Relaxed structures: TaVO5

Hydrostatic pressure was applied to TaVO5. The atoms and the lattice relaxed at each pressure.

TaVO5 (P21/m), at 1.5 GPa, relaxed in r2SCAN (VASP):
{"group": "P2_1/m", "cell": {"a": 3.896, "b": 3.713, "c": 12.38, "beta": 90.04}, "sites": [["O", "2e", 0, 0.25, 0.934], ["O", "2e", 0.0056, 0.75, 0.7329], ["O", "2e", 0.0082, 0.25, 0.5651], ["O", "2e", 0.4903, 0.25, 0.1122], ["O", "2e", 0.4956, 0.25, 0.4079], ["Ta", "2e", 0.0305, 0.75, 0.886], ["V", "2e", 0.0938, 0.75, 0.5924]]}

TaVO5 (P21/m), at 1.5 GPa, relaxed in PBEsol (VASP):
{"group": "P2_1/m", "cell": {"a": 3.88, "b": 3.708, "c": 12.371, "beta": 90.12}, "sites": [["O", "2e", 0.0001, 0.25, 0.9347], ["O", "2e", 0.0061, 0.25, 0.2675], ["O", "2e", 0.0091, 0.75, 0.4346], ["O", "2e", 0.4931, 0.75, 0.5918], ["O", "2e", 0.4943, 0.75, 0.8873], ["Ta", "2e", 0.0151, 0.25, 0.1141], ["V", "2e", 0.0939, 0.25, 0.4081]]}

TaVO5 (P21/m), at 3 GPa, relaxed in r2SCAN (VASP):
{"group": "P2_1/m", "cell": {"a": 3.884, "b": 3.704, "c": 12.342, "beta": 90.36}, "sites": [["O", "2e", 0, 0.25, 0.2673], ["O", "2e", 0.0005, 0.25, 0.9341], ["O", "2e", 0.0066, 0.75, 0.4347], ["O", "2e", 0.4906, 0.25, 0.1123], ["O", "2e", 0.4958, 0.75, 0.592], ["Ta", "2e", 0.0277, 0.75, 0.886], ["V", "2e", 0.0922, 0.25, 0.4078]]}

TaVO5 (P21/m), at 3 GPa, relaxed in PBEsol (VASP):
{"group": "P2_1/m", "cell": {"a": 3.869, "b": 3.698, "c": 12.336, "beta": 90.27}, "sites": [["O", "2e", 0, 0.25, 0.9348], ["O", "2e", 0.0038, 0.25, 0.2677], ["O", "2e", 0.0084, 0.75, 0.4344], ["O", "2e", 0.4921, 0.75, 0.5917], ["O", "2e", 0.4973, 0.25, 0.1128], ["Ta", "2e", 0.0086, 0.75, 0.8858], ["V", "2e", 0.0937, 0.25, 0.4083]]}

TaVO5 (P21/m), at 4.5 GPa, relaxed in r2SCAN (VASP):
{"group": "P2_1/m", "cell": {"a": 3.869, "b": 3.695, "c": 12.323, "beta": 90.32}, "sites": [["O", "2e", 0.0003, 0.25, 0.9343], ["O", "2e", 0.0008, 0.25, 0.2676], ["O", "2e", 0.0066, 0.75, 0.4344], ["O", "2e", 0.4923, 0.25, 0.1125], ["O", "2e", 0.4936, 0.75, 0.5918], ["Ta", "2e", 0.0217, 0.75, 0.8858], ["V", "2e", 0.0928, 0.25, 0.4079]]}

TaVO5 (P21/m), at 4.5 GPa, relaxed in PBEsol (VASP):
{"group": "P2_1/m", "cell": {"a": 3.858, "b": 3.689, "c": 12.308, "beta": 90.26}, "sites": [["O", "2e", 0.0001, 0.25, 0.9349], ["O", "2e", 0.0041, 0.25, 0.2679], ["O", "2e", 0.0084, 0.75, 0.4341], ["O", "2e", 0.4902, 0.75, 0.5915], ["O", "2e", 0.4979, 0.25, 0.1129], ["Ta", "2e", 0.0065, 0.75, 0.8857], ["V", "2e", 0.0946, 0.25, 0.4084]]}

TaVO5 (P21/m), at 6 GPa, relaxed in r2SCAN (VASP):
{"group": "P2_1/m", "cell": {"a": 3.856, "b": 3.686, "c": 12.3, "beta": 90.29}, "sites": [["O", "2e", 0.0002, 0.25, 0.9344], ["O", "2e", 0.0013, 0.25, 0.2678], ["O", "2e", 0.0066, 0.75, 0.4342], ["O", "2e", 0.4915, 0.75, 0.5916], ["O", "2e", 0.4937, 0.25, 0.1126], ["Ta", "2e", 0.0171, 0.75, 0.8856], ["V", "2e", 0.0935, 0.25, 0.4081]]}

TaVO5 (P21/m), at 6 GPa, relaxed in PBEsol (VASP):
{"group": "P2_1/m", "cell": {"a": 3.849, "b": 3.679, "c": 12.28, "beta": 90.24}, "sites": [["O", "2e", 0.0002, 0.25, 0.935], ["O", "2e", 0.0042, 0.25, 0.2681], ["O", "2e", 0.0084, 0.75, 0.4338], ["O", "2e", 0.4883, 0.75, 0.5913], ["O", "2e", 0.4983, 0.25, 0.1131], ["Ta", "2e", 0.005, 0.75, 0.8856], ["V", "2e", 0.0954, 0.25, 0.4086]]}
